Relaxed structures: YAlGeO5

In YAlGeO5, one Ge atom in 4 was replaced by Ga, In or Sb. All runs used one cell of 32 atoms, in which the atoms and the lattice relaxed.

Ga substituting for Ge in YAlGeO5 (Pbam), 1 in 4, spin-polarized, relaxed in r2SCAN:
32
Lattice="0 0 5.636 7.2247 -0.0329 0 -0.0377 8.3758 0" pbc="T T T"
O 1.142 0.47 0
Y 4.631 1.436 0
Y 0.986 2.745 0
O 4.76 3.722 0
O 2.449 4.61 0
Y 6.226 5.609 0
Y 2.517 6.895 0
O 6.01 7.927 0
O 6.443 1.732 1.442
O 2.843 2.385 1.435
Al 3.614 4.163 1.418
O 4.352 5.955 1.436
O 0.71 6.64 1.376
Al 7.182 8.341 1.423
O 7.198 4.116 1.576
O 3.565 8.356 1.615
O 1.11 0.579 2.818
Ge 2.751 1.191 2.818
Ge 6.378 2.959 2.818
O 4.733 3.575 2.818
O 2.535 4.725 2.818
Ga 0.832 5.432 2.818
Ge 4.429 7.15 2.818
O 6.064 7.774 2.818
O 3.565 8.356 4.021
O 7.198 4.116 4.06
O 6.443 1.732 4.194
O 2.843 2.385 4.201
Al 3.614 4.163 4.218
O 4.352 5.955 4.2
Al 7.182 8.341 4.213
O 0.71 6.64 4.26

Ga substituting for Ge in YAlGeO5 (Pbam), 1 in 4, spin-polarized, relaxed in PBEsol:
32
Lattice="0 0 5.6361 7.2126 -0.025 0 -0.0287 8.3635 0" pbc="T T T"
O 1.159 0.474 0
Y 4.618 1.436 0
Y 0.986 2.737 0
O 4.762 3.717 0
O 2.437 4.611 0
Y 6.222 5.612 0
Y 2.527 6.892 0
O 5.992 7.917 0
O 6.431 1.74 1.426
O 2.839 2.384 1.419
Al 3.608 4.163 1.418
O 4.356 5.95 1.419
O 0.721 6.627 1.362
Al 7.179 8.336 1.409
O 7.191 4.12 1.567
O 3.567 8.346 1.606
O 1.098 0.583 2.818
Ge 2.748 1.197 2.818
Ge 6.374 2.961 2.818
O 4.72 3.568 2.818
O 2.539 4.728 2.818
Ga 0.84 5.427 2.818
Ge 4.43 7.136 2.818
O 6.073 7.766 2.818
O 3.567 8.346 4.03
O 7.191 4.12 4.07
O 6.431 1.74 4.21
O 2.839 2.384 4.217
Al 3.608 4.163 4.218
O 4.356 5.95 4.217
Al 7.179 8.336 4.227
O 0.721 6.627 4.274

In substituting for Ge in YAlGeO5 (Pbam), 1 in 4, spin-polarized, relaxed in r2SCAN:
32
Lattice="0 0 5.6654 7.3172 -0.0253 0 -0.0288 8.4248 0" pbc="T T T"
O 1.158 0.534 0
Y 4.688 1.448 0
Y 1.042 2.765 0
O 4.81 3.739 0
O 2.498 4.657 0
Y 6.243 5.665 0
Y 2.619 6.966 0
O 6.069 8.004 0
O 0.721 6.762 1.256
Al 7.3 0.014 1.397
O 2.894 2.386 1.442
Al 3.684 4.177 1.424
O 4.439 5.997 1.445
O 6.498 1.728 1.461
O 7.227 4.087 1.537
O 3.626 8.398 1.632
O 1.124 0.577 2.833
Ge 2.78 1.195 2.833
Ge 6.43 2.945 2.833
O 4.807 3.579 2.833
O 2.666 4.71 2.833
In 0.823 5.49 2.833
Ge 4.523 7.197 2.833
O 6.191 7.774 2.833
O 3.626 8.398 4.033
O 7.227 4.087 4.128
O 6.498 1.728 4.205
O 2.894 2.386 4.223
Al 3.684 4.177 4.241
O 4.439 5.997 4.221
Al 7.3 0.014 4.269
O 0.721 6.762 4.409

In substituting for Ge in YAlGeO5 (Pbam), 1 in 4, spin-polarized, relaxed in PBEsol:
32
Lattice="0 0 5.6714 7.296 -0.0294 0 -0.0336 8.4113 0" pbc="T T T"
O 1.167 0.535 0
Y 4.669 1.443 0
Y 1.028 2.759 0
O 4.806 3.727 0
O 2.479 4.649 0
Y 6.234 5.654 0
Y 2.606 6.951 0
O 6.034 7.984 0
O 0.717 6.746 1.245
Al 7.279 0.007 1.395
O 6.476 1.722 1.447
O 2.88 2.382 1.429
Al 3.671 4.169 1.421
O 4.424 5.984 1.431
O 7.208 4.079 1.53
O 3.61 8.383 1.626
O 1.111 0.579 2.836
Ge 2.772 1.196 2.836
Ge 6.415 2.936 2.836
O 4.783 3.566 2.836
O 2.659 4.71 2.836
In 0.817 5.492 2.836
Ge 4.502 7.177 2.836
O 6.178 7.751 2.836
O 3.61 8.383 4.045
O 7.208 4.079 4.141
O 6.476 1.722 4.224
O 2.88 2.382 4.242
O 4.424 5.984 4.24
Al 7.279 0.007 4.277
Al 3.671 4.169 4.25
O 0.717 6.746 4.426

Sb substituting for Ge in YAlGeO5 (Pbam), 1 in 4, spin-polarized, relaxed in r2SCAN:
32
Lattice="0 0 5.6869 7.2107 0.04 0 0.046 8.4617 0" pbc="T T T"
O 1.162 0.523 0
Y 4.623 1.504 0
Y 1.065 2.736 0
O 4.784 3.819 0
O 2.472 4.712 0
Y 6.187 5.732 0
Y 2.694 7.043 0
O 6.076 8.044 0
O 0.879 6.776 1.314
Al 7.209 0.067 1.398
Al 3.628 4.256 1.417
O 6.377 1.772 1.466
O 2.885 2.45 1.461
O 4.414 6.063 1.459
O 3.621 0.025 1.642
O 7.224 4.095 1.555
O 1.113 0.622 2.843
Ge 2.764 1.242 2.843
Ge 6.334 2.964 2.843
O 4.744 3.711 2.843
O 2.514 4.839 2.843
Sb 0.711 5.524 2.843
Ge 4.53 7.275 2.843
O 6.186 7.883 2.843
O 3.621 0.025 4.045
O 7.224 4.095 4.132
O 6.377 1.772 4.221
O 2.885 2.45 4.226
O 4.414 6.063 4.228
Al 7.209 0.067 4.289
Al 3.628 4.256 4.269
O 0.879 6.776 4.373

Sb substituting for Ge in YAlGeO5 (Pbam), 1 in 4, spin-polarized, relaxed in PBEsol:
32
Lattice="0 0 5.696 7.2033 0.0379 0 0.0436 8.4441 0" pbc="T T T"
O 1.173 0.529 0
Y 4.614 1.5 0
Y 1.057 2.733 0
O 4.787 3.803 0
O 2.46 4.706 0
Y 6.185 5.72 0
Y 2.695 7.026 0
O 6.055 8.026 0
O 0.875 6.763 1.291
Al 7.202 0.065 1.394
O 2.875 2.445 1.45
Al 3.625 4.245 1.415
O 4.417 6.046 1.447
O 6.366 1.766 1.457
O 7.204 4.092 1.546
O 3.618 0.022 1.637
O 1.102 0.622 2.848
Ge 2.759 1.243 2.848
Ge 6.327 2.956 2.848
O 4.728 3.694 2.848
O 2.528 4.836 2.848
Sb 0.719 5.523 2.848
Ge 4.523 7.252 2.848
O 6.193 7.843 2.848
O 3.618 0.022 4.059
O 7.204 4.092 4.15
O 6.366 1.766 4.239
O 2.875 2.445 4.246
O 4.417 6.046 4.249
Al 7.202 0.065 4.302
Al 3.625 4.245 4.281
O 0.875 6.763 4.405
